Tetragonal Li4Ti2PbSiO10 from first principles

This crystal was built from Li2TiGeO5 (P4/nmm) by replacing 50% of the Ge by Si in an ordered pattern, then replacing Ge by Pb.

We optimised the atoms and lattice with plane-wave PBEsol in VASP, keeping the symmetry. We then ran r2SCAN (VASP) on the result. For comparison we relaxed it with the machine-learned potential SevenNet-l3i5.

Computing times, on virtual CPUs of a shared server
Method | k-points | One run
PBEsol (VASP) | 3×3×5 | 3 min on 1 CPU
r2SCAN (VASP) | 3×3×5 | 6.3 min on 1 CPU
SevenNet-l3i5 | n/a | 1 s on 1 CPU
One run is the wall time to compute the 18-atom cell from scratch, at fixed geometry with those k-points, plus any analysis of its bands, orbitals and charges, which differs between methods.

A machine-learned potential finds that this structure, once disturbed, distorts and gains at least 8 meV per atom. Spin-orbit coupling is left out of the properties listed below, though the crystal holds Pb.

Property | PBEsol | SevenNet-l3i5 | r2SCAN
Band gap (eV) | 1.82 | n/a | 2.31
Formation energy (eV/atom) | −2.389 | −2.303 | n/a
Volume per atom (Å³) | 11.20 | 11.68 | n/a
Harmonic-mean electron mass (m_e) | 1.931 | n/a | 1.943
Harmonic-mean hole mass (m_e) | 1.61 | n/a | 1.65

In PBEsol the gap is indirect; the valence edge is mainly O p; the conduction edge is mainly O p, Pb s and Ti d.

At 0 K, SevenNet-l3i5 finds it unstable, with imaginary vibration at the zone centre (down to 107i cm⁻¹).

The crystal is tetragonal, P-4m2 (No. 115), with a = 6.693 Å, c = 4.498 Å. Its sites are Li 4i (0.268, 0.268, 1/2); O 4k (0.299, 1/2, 0.213), 2g (1/2, 0, 0.256), 4j (0, 0.236, 0.289); Ti 2g (0, 1/2, 0.125); Si 1b (1/2, 1/2, 0); Pb 1a (0, 0, 0). Li has 4 O at 2.03 to 2.04 Å; Ti has 5 O at 1.71 to 2.04 Å; Si has 4 O at 1.65 Å.